Crystal record: In2Ag2SnSb (P4mm)

In2Ag2SnSb was built from Ag4SnSb (Pm) by replacing 50% of the Ag by Au in an ordered pattern, then replacing Au by In.

How was it computed?
Our DFT code relaxed the cell in r2SCAN, with our DFT code's soft PAW datasets, plane waves to 500 eV, Gaussian smearing of 0.1 eV. A copy was also relaxed with PBEsol (our DFT code) and the machine-learned potential MACE-MPA-0.

Computing times, on virtual CPUs of a shared AMD EPYC server
Method | k-points | One run
r2SCAN (our DFT code) | 9×9×6 | 84 s on 1 CPU
r2SCAN (VASP) | 9×9×6 | not given
PBEsol (our DFT code) | 9×9×6 | 47 s on 1 CPU
r2SCAN+rVV10 (our DFT code) | 9×9×6 | 50 s on 1 CPU
OFR2 (VASP) | 9×9×6 | not given
HSE06 (our DFT code) | 7×7×5 | 45 s on 6 CPUs
HISS+SOC (our DFT code) | 7×7×5 | 2.8 min on 16 CPUs
MACE-MPA-0 | n/a | under 1 s on 1 CPU
One run is the wall time to compute the 6-atom cell from scratch, at fixed geometry with those k-points, plus any analysis of its bands, orbitals and charges, which differs between methods.

The density of states is a broadened average over interpolated bands, and can be 20% or more from the value at the Fermi level itself.

Where are the atoms?
data_In2Ag2SnSb
_symmetry_space_group_name_H-M 'P4mm'
_symmetry_Int_Tables_number 99
_cell_length_a 4.452
_cell_length_b 4.452
_cell_length_c 7.318
_cell_angle_alpha 90
_cell_angle_beta 90
_cell_angle_gamma 90
loop_
_atom_site_label
_atom_site_fract_x
_atom_site_fract_y
_atom_site_fract_z
Ag1 0 0.5 0.9965
In1 0 0 0.3158
In2 0.5 0.5 0.6963
Sn1 0 0 0.7275
Sb1 0.5 0.5 0.2686

What is known of its stability?
At 0 K, r2SCAN finds no imaginary vibration at the zone centre, though PBEsol finds almost no stiffness against one strain. In r2SCAN it is unstable against its elements.

What does the calculation predict?
Formation energy (eV/atom): r2SCAN gives 0.055, PBEsol gives 0.030, MACE-MPA-0 gives 0.013
Volume per atom (Å³): r2SCAN gives 24.18, PBEsol gives 23.44, MACE-MPA-0 gives 24.99
Density of states at E_F (states/eV per atom): r2SCAN gives 0.34, PBEsol gives 0.36
Highest phonon at Γ (cm⁻¹): r2SCAN gives 127, PBEsol gives 128, MACE-MPA-0 gives 117

It has no band gap in r2SCAN. It has none in HSE06 or HISS+SOC either.